Relaxed structures: Si9Ge3N16

In Si9Ge3N16, one N atom in 16 (site 3 of 16) was replaced by C or O. All runs used one cell of 28 atoms, in which the atoms and the lattice relaxed.

Si9Ge3N16 (P1), relaxed in LDA (GPAW):
28
Lattice="-0.0025 -0.0181 5.6844 7.8468 -0.0038 -0.0034 3.9201 6.8194 -0.0234" pbc="T T T"
N 7.835 4.446 0.789
Si 9.219 3.458 1.097
Si 6.242 3.865 1.107
Ge 8.087 6.237 1.072
N 6.542 2.172 1.308
N 6.33 6.767 1.302
N 10.437 4.662 1.363
N 9.098 2.627 2.624
N 5.641 4.45 2.653
N 8.921 6.537 2.691
Ge 7.532 1.68 2.771
Si 10.405 5.642 2.784
Si 5.575 6.192 2.762
N 3.925 6.699 2.778
N 3.934 2.276 3.648
Si 4.146 0.581 3.945
Si 2.348 2.909 3.941
Si 5.289 3.325 3.944
N 10.493 4.598 4.133
N 2.487 0.042 4.162
N 6.563 2.187 4.217
N 5.001 0.31 5.434
N 1.742 2.336 5.49
N 5.146 4.142 5.48
N 7.851 0.096 5.617
Si 1.657 0.6 5.608
Si 6.498 1.164 5.6
Ge 3.599 5.114 5.618

C substituting for N (site 3 of 16) in Si9Ge3N16 (P1), 1 in 16, spin-polarized, relaxed in LDA (GPAW):
28
Lattice="-0.0063 -0.0125 5.7266 7.8411 0.0135 -0.0087 3.9324 6.8842 -0.0192" pbc="T T T"
N 7.816 4.531 0.822
Si 9.199 3.554 1.144
Si 6.235 3.905 1.122
Ge 8.1 6.322 1.09
N 6.567 2.208 1.303
N 6.334 6.809 1.318
N 10.426 4.765 1.367
N 9.077 2.724 2.661
N 5.627 4.48 2.675
N 8.936 6.638 2.712
Ge 7.547 1.722 2.787
Si 10.429 5.75 2.789
Si 5.593 6.233 2.786
N 3.955 6.786 2.792
N 3.937 2.295 3.687
Si 2.358 2.982 3.942
Si 4.136 0.587 3.982
Si 5.292 3.357 3.982
N 2.698 4.673 4.124
N 6.569 2.21 4.245
N 6.433 6.868 4.172
N 4.991 0.339 5.48
C 1.715 2.366 5.532
N 5.138 4.17 5.526
N 7.825 0.083 5.642
Si 1.64 0.548 5.637
Si 6.5 1.189 5.639
Ge 3.587 5.153 5.648

O substituting for N (site 3 of 16) in Si9Ge3N16 (P1), 1 in 16, relaxed in LDA (GPAW):
28
Lattice="0.0022 -0.0229 5.6706 7.872 0.002 0.003 3.9378 6.9053 -0.0254" pbc="T T T"
N 7.867 4.486 0.786
Ge 8.13 6.302 1.049
Si 6.257 3.905 1.102
Si 9.231 3.523 1.168
N 6.509 2.215 1.328
N 6.373 6.869 1.287
N 10.479 4.633 1.441
N 9.115 2.567 2.608
N 5.685 4.529 2.648
Ge 7.518 1.626 2.748
Si 5.588 6.271 2.749
N 8.955 6.614 2.674
Si 10.413 5.661 2.811
N 3.92 6.714 2.777
N 3.969 2.311 3.643
Si 2.397 2.97 3.834
Si 4.179 0.603 3.921
Si 5.335 3.383 3.931
N 2.495 0.101 4.138
N 6.586 2.224 4.187
N 10.465 4.627 4.16
N 5.034 0.317 5.412
O 1.828 2.391 5.478
N 5.193 4.173 5.458
N 7.912 0.263 5.618
Si 1.672 0.601 5.595
Si 6.516 1.231 5.585
Ge 3.623 5.213 5.64
